Relaxed structures: MgZn3S2Te2

In MgZn3S2Te2, every Zn atom was replaced by Cd or Hg. Each began in the structure of MgZn3S2Te2, and the atoms and the lattice relaxed within its symmetry.

MgZn3S2Te2 (Pm), relaxed in HISS+SOC:
{"group": "Pm", "cell": {"a": 6.665, "b": 4.082, "c": 7.245, "beta": 90.41}, "sites": [["Mg", "1a", 0.4702, 0, 0.3665], ["S", "1a", 0.3786, 0, 0.6882], ["S", "1b", 0.8804, 0.5, 0.8219], ["Te", "1a", 0.881, 0, 0.3437], ["Te", "1b", 0.3685, 0.5, 0.1412], ["Zn", "1a", 0.0201, 0, 0.6907], ["Zn", "1b", 0.523, 0.5, 0.8123], ["Zn", "1b", 0.9781, 0.5, 0.1356]]}

MgCd3S2Te2 (Pm), relaxed in r2SCAN:
{"group": "Pm", "cell": {"a": 7.114, "b": 4.366, "c": 7.587, "beta": 90.18}, "sites": [["Cd", "1a", 0.0218, 0, 0.3133], ["Cd", "1b", 0.5216, 0.5, 0.1889], ["Cd", "1b", 0.9796, 0.5, 0.8564], ["Mg", "1a", 0.4724, 0, 0.6391], ["S", "1a", 0.3841, 0, 0.3278], ["S", "1b", 0.8838, 0.5, 0.1788], ["Te", "1a", 0.8622, 0, 0.6538], ["Te", "1b", 0.3745, 0.5, 0.842]]}

MgCd3S2Te2 (Pm), relaxed in PBEsol:
{"group": "Pm", "cell": {"a": 7.039, "b": 4.324, "c": 7.54, "beta": 90.12}, "sites": [["Cd", "1a", 0.0218, 0, 0.3135], ["Cd", "1b", 0.5227, 0.5, 0.1892], ["Cd", "1b", 0.9792, 0.5, 0.8572], ["Mg", "1a", 0.47, 0, 0.6379], ["S", "1a", 0.3841, 0, 0.3246], ["S", "1b", 0.8846, 0.5, 0.1794], ["Te", "1a", 0.8632, 0, 0.6538], ["Te", "1b", 0.3745, 0.5, 0.8443]]}

MgCd3S2Te2 (Pm), relaxed in HISS+SOC:
{"group": "Pm", "cell": {"a": 7.077, "b": 4.343, "c": 7.569, "beta": 90.16}, "sites": [["Cd", "1a", 0.0209, 0, 0.3139], ["Cd", "1b", 0.5213, 0.5, 0.1884], ["Cd", "1b", 0.9799, 0.5, 0.857], ["Mg", "1a", 0.4724, 0, 0.6382], ["S", "1a", 0.3837, 0, 0.3271], ["S", "1b", 0.8837, 0.5, 0.1786], ["Te", "1a", 0.8633, 0, 0.6546], ["Te", "1b", 0.3748, 0.5, 0.8422]]}

MgHg3S2Te2 (Pm), relaxed in PBEsol:
{"group": "Pm", "cell": {"a": 7.108, "b": 4.357, "c": 7.525, "beta": 90.19}, "sites": [["Hg", "1a", 0.0232, 0, 0.3246], ["Hg", "1b", 0.5271, 0.5, 0.1826], ["Hg", "1b", 0.9821, 0.5, 0.8601], ["Mg", "1a", 0.4672, 0, 0.6318], ["S", "1a", 0.3831, 0, 0.319], ["S", "1b", 0.8859, 0.5, 0.1833], ["Te", "1a", 0.8577, 0, 0.6603], ["Te", "1b", 0.3737, 0.5, 0.8384]]}

MgHg3S2Te2 (Pm), relaxed in HISS+SOC:
{"group": "Pm", "cell": {"a": 7.102, "b": 4.352, "c": 7.514, "beta": 90.19}, "sites": [["Hg", "1a", 0.023, 0, 0.3244], ["Hg", "1b", 0.5256, 0.5, 0.1802], ["Hg", "1b", 0.9821, 0.5, 0.8592], ["Mg", "1a", 0.4701, 0, 0.6335], ["S", "1a", 0.3825, 0, 0.3218], ["S", "1b", 0.8841, 0.5, 0.1819], ["Te", "1a", 0.86, 0, 0.6603], ["Te", "1b", 0.3726, 0.5, 0.8386]]}

MgCd3S2Te2 (Pm), held on the lattice of MgZn3S2Te2, relaxed in r2SCAN:
{"group": "Pm", "cell": {"a": 6.676, "b": 4.089, "c": 7.249, "beta": 90.43}, "sites": [["Cd", "1a", 0.0328, 0, 0.7375], ["Cd", "1b", 0.537, 0.5, 0.7547], ["Cd", "1b", 0.9821, 0.5, 0.1897], ["Mg", "1a", 0.4587, 0, 0.3209], ["S", "1a", 0.3779, 0, 0.6348], ["S", "1b", 0.8826, 0.5, 0.8612], ["Te", "1a", 0.8513, 0, 0.3944], ["Te", "1b", 0.3776, 0.5, 0.1068]]}

MgCd3S2Te2 (Pm), held on the lattice of MgZn3S2Te2, relaxed in PBEsol:
{"group": "Pm", "cell": {"a": 6.611, "b": 4.055, "c": 7.222, "beta": 90.48}, "sites": [["Cd", "1a", 0.036, 0, 0.7531], ["Cd", "1b", 0.546, 0.5, 0.7344], ["Cd", "1b", 0.9874, 0.5, 0.2038], ["Mg", "1a", 0.4537, 0, 0.3101], ["S", "1a", 0.3734, 0, 0.6274], ["S", "1b", 0.8796, 0.5, 0.874], ["Te", "1a", 0.8478, 0, 0.4079], ["Te", "1b", 0.3761, 0.5, 0.0893]]}

MgCd3S2Te2 (Pm), held on the lattice of MgZn3S2Te2, relaxed in HISS+SOC:
{"group": "Pm", "cell": {"a": 6.665, "b": 4.082, "c": 7.245, "beta": 90.41}, "sites": [["Cd", "1a", 0.0295, 0, 0.713], ["Cd", "1b", 0.532, 0.5, 0.7813], ["Cd", "1b", 0.9762, 0.5, 0.1688], ["Mg", "1a", 0.4567, 0, 0.3396], ["S", "1a", 0.3857, 0, 0.6528], ["S", "1b", 0.8886, 0.5, 0.8426], ["Te", "1a", 0.8538, 0, 0.3748], ["Te", "1b", 0.3776, 0.5, 0.1272]]}
